Crystal record: K2NaAgF6 (Fm-3m)

This crystal was derived from K2NaCuF6 (Fm-3m) by replacing Cu by Ag.

How was it computed?
We optimised the atoms and lattice with plane-wave r2SCAN in our DFT code, keeping the symmetry. For comparison we relaxed it with the hybrid HSE06 (our DFT code) and PBEsol (our DFT code).

Computing times, on virtual CPUs of a shared Intel Xeon server
Method | k-points | One run
r2SCAN (our DFT code) | 7×7×7 | 34 s on 1 CPU
PBEsol (our DFT code) | 7×7×7 | 27 s on 1 CPU
SCAN (VASP) | 7×7×7 | not given
MS1 (VASP) | 7×7×7 | not given
HSE06 (our DFT code) | 7×7×7 | 56 s on 8 CPUs
One run is the wall time to compute the 10-atom cell from scratch, at fixed geometry with those k-points, plus any analysis of its bands, orbitals and charges, which differs between methods.

A machine-learned potential finds that this structure, once disturbed, distorts and gains at least 11 meV per atom. HSE06 tends to make a metal's bands too wide and its moments too large, so a GGA is often nearer to measurement. The density of states is a broadened average over interpolated bands, and can be 20% or more from the value at the Fermi level itself. A review of the runs doubts the band gap, density of states and formation energy from PBEsol (our DFT code), r2SCAN (our DFT code), SCAN (VASP), MS1 (VASP) and HSE06 (our DFT code), as a missing or small moment may come from starting with too little spin, or none. A review of the runs doubts the highest phonon at Γ from HSE06 (our DFT code), as the run may have ended in a false, metastable or unconverged electronic or spin state.

What does the calculation predict?
Property | Method and value
Formation energy (eV/atom) | r2SCAN gives −2.280, HSE06 gives −2.025, PBEsol gives −2.083
Volume per atom (Å³) | r2SCAN gives 15.34, HSE06 gives 15.78, PBEsol gives 15.49
Density of states at E_F (states/eV per atom) | r2SCAN gives 0.91, HSE06 gives 0.84, PBEsol gives 0.89
Highest phonon at Γ (cm⁻¹) | r2SCAN gives 492, HSE06 gives 468, PBEsol gives 479

It has no band gap in r2SCAN, and the states at the Fermi level are mainly F p and Ag d. It has none in HSE06 either. The hybrid HISS in our DFT code has no result, as its electronic state failed the program's own checks.

What is known of its stability?
At 0 K, r2SCAN finds it unstable, with imaginary vibration at the zone centre (down to 67i cm⁻¹).

Where are the atoms?
The crystal is cubic (Fm-3m). Its primitive cell in extended XYZ format, in Å:
10
Lattice="0 4.2485 4.2485 4.2485 0 4.2485 4.2485 4.2485 0" pbc="T T T"
F 2.182 4.249 4.249
F 6.316 4.249 4.249
F 4.249 2.182 4.249
F 4.249 6.316 4.249
F 4.249 4.249 2.182
F 4.249 4.249 6.316
Na 0 0 0
K 2.124 2.124 2.124
K 6.373 6.373 6.373
Ag 4.249 4.249 4.249